Relaxed structures: In3GaSe4

A uniaxial stress strained In3GaSe4 along [1-100]. Positive strain is tensile. The atoms and the rest of the lattice relaxed, so that the only stress is the imposed one.

In3GaSe4 (P3m1), -0.5% uniaxial strain along [1-100], relaxed in PBE+D3(BJ) (VASP):
{"group": "Cm", "cell": {"a": 6.83, "b": 3.967, "c": 16.616, "beta": 90.02}, "sites": [["Ga", "2a", 0.4996, 0.5, 0.8336], ["In", "2a", 0, 0, 0.6756], ["In", "2a", 0.1666, 0.5, 0.3328], ["In", "2a", 0.167, 0.5, 0.1649], ["Se", "2a", 0.0008, 0, 0.4129], ["Se", "2a", 0.001, 0, 0.0847], ["Se", "2a", 0.1657, 0.5, 0.5955], ["Se", "2a", 0.1659, 0.5, 0.9001]]}

In3GaSe4 (P3m1), -1% uniaxial strain along [1-100], relaxed in PBE+D3(BJ) (VASP):
{"group": "Cm", "cell": {"a": 6.795, "b": 3.973, "c": 16.634, "beta": 90.05}, "sites": [["Ga", "2a", 0.4993, 0.5, 0.8335], ["In", "2a", 0.0001, 0, 0.6757], ["In", "2a", 0.1664, 0.5, 0.3327], ["In", "2a", 0.1673, 0.5, 0.165], ["Se", "2a", 0.0016, 0, 0.413], ["Se", "2a", 0.0021, 0, 0.0846], ["Se", "2a", 0.1647, 0.5, 0.5955], ["Se", "2a", 0.1651, 0.5, 0.9001]]}

In3GaSe4 (P3m1), -1.5% uniaxial strain along [1-100], relaxed in PBE+D3(BJ) (VASP):
{"group": "Cm", "cell": {"a": 6.761, "b": 3.979, "c": 16.652, "beta": 90.06}, "sites": [["Ga", "2a", 0.499, 0.5, 0.8334], ["In", "2a", 0.0002, 0, 0.6758], ["In", "2a", 0.1662, 0.5, 0.3326], ["In", "2a", 0.1675, 0.5, 0.1651], ["Se", "2a", 0.0024, 0, 0.413], ["Se", "2a", 0.0032, 0, 0.0845], ["Se", "2a", 0.1639, 0.5, 0.5954], ["Se", "2a", 0.1643, 0.5, 0.9001]]}

In3GaSe4 (P3m1), -1.5% uniaxial strain along [1-100], other dimensions held, relaxed in PBE+D3(BJ) (VASP):
{"group": "Cm", "cell": {"a": 6.761, "b": 3.963, "c": 16.601, "beta": 90.0}, "sites": [["Ga", "2a", 0.4992, 0.5, 0.8337], ["In", "2a", 0, 0, 0.6757], ["In", "2a", 0.1668, 0.5, 0.3327], ["In", "2a", 0.167, 0.5, 0.1649], ["Se", "2a", 0.0022, 0, 0.4135], ["Se", "2a", 0.0024, 0, 0.084], ["Se", "2a", 0.1645, 0.5, 0.5949], ["Se", "2a", 0.1646, 0.5, 0.9007]]}
